Relaxed structures: HfZrTaSe6

In a sheet of HfZrTaSe6, one Se atom in 18 (next to 2 Ta and 1 Zr) was replaced by Sb, I or Bi. All runs used one cell of 27 atoms, in which the atoms and the in-plane lattice relaxed.

Sb substituting for Se (next to 2 Ta and 1 Zr) in a sheet of HfZrTaSe6, 1 in 18, relaxed in PBEsol:
27
Lattice="-2.0428 10.6423 0 -8.2279 -7.0966 0 0 0 16.2826" pbc="T T F"
Se -6.836 -3.144 6.497
Se -7.514 0.39 6.497
Se -1.461 1.573 6.506
Se -4.731 2.762 6.546
Se -8.203 3.943 6.478
Se -2.12 5.11 6.512
Se -5.415 6.325 6.546
Se -2.817 8.64 6.506
Se -4.051 -0.778 6.565
Hf -5.462 -4.701 8.108
Ta -2.719 -2.323 8.148
Hf -6.177 -1.186 8.138
Ta -3.386 1.151 8.148
Hf -6.814 2.345 8.108
Zr -0.712 3.539 8.136
Zr -10.227 3.554 8.085
Ta -4.129 4.725 8.108
Zr -1.394 7.091 8.136
Se -4.772 -2.759 9.737
Se -5.454 0.796 9.737
Se -2.792 3.149 9.725
Se -6.097 4.347 9.708
Se -3.471 6.683 9.725
Se -7.522 -5.137 9.752
Se -8.208 -1.576 9.765
Se -8.889 1.987 9.752
Sb -2.145 -0.412 10.064

I substituting for Se (next to 2 Ta and 1 Zr) in a sheet of HfZrTaSe6, 1 in 18, relaxed in PBEsol:
27
Lattice="-2.0518 10.689 0 -8.2796 -7.1307 0 0 0 16.2826" pbc="T T F"
Se -4.846 2.845 6.433
Se -5.5 6.252 6.433
Se -6.889 -3.158 6.506
Se -7.569 0.383 6.506
Se -8.267 3.955 6.469
Se -2.137 5.131 6.517
Se -1.491 1.572 6.594
Se -2.854 8.676 6.594
Se -3.958 -0.76 6.745
Zr -8.969 -3.534 8.142
Hf -6.124 -1.176 8.085
Zr -9.64 -0.038 8.142
Ta -3.565 1.539 8.107
Hf -6.899 2.391 8.103
Zr -10.275 3.569 8.123
Ta -4.131 4.748 8.132
Hf -7.575 5.913 8.103
Ta -4.794 7.939 8.107
Se -4.769 -2.817 9.703
Se -5.473 0.851 9.703
Se -6.158 4.359 9.704
Se -7.548 -5.14 9.751
Se -8.211 -1.576 9.756
Se -8.914 1.98 9.751
Se -2.797 3.231 9.799
Se -3.454 6.652 9.799
I -2.164 -0.415 9.929

Bi substituting for Se (next to 2 Ta and 1 Zr) in a sheet of HfZrTaSe6, 1 in 18, relaxed in PBEsol:
27
Lattice="-2.0383 10.6189 0 -8.219 -7.0827 0 0 0 16.2826" pbc="T T F"
Se -6.823 -3.142 6.495
Se -7.501 0.392 6.495
Se -1.46 1.572 6.491
Se -4.736 2.769 6.539
Se -8.169 3.937 6.471
Se -2.124 5.097 6.508
Se -5.413 6.293 6.539
Se -2.812 8.618 6.491
Se -4.048 -0.777 6.564
Zr -10.196 3.548 8.046
Hf -5.451 -4.691 8.121
Hf -6.17 -1.184 8.137
Ta -3.404 1.185 8.112
Hf -6.8 2.339 8.121
Zr -0.707 3.535 8.125
Ta -4.117 4.715 8.129
Zr -1.386 7.073 8.125
Ta -4.762 8.258 8.112
Se -7.53 -5.137 9.75
Se -4.764 -2.746 9.745
Se -5.442 0.787 9.745
Se -8.896 1.984 9.75
Se -2.777 3.134 9.734
Se -6.087 4.337 9.725
Se -3.457 6.68 9.734
Se -8.202 -1.574 9.763
Bi -2.148 -0.412 10.167
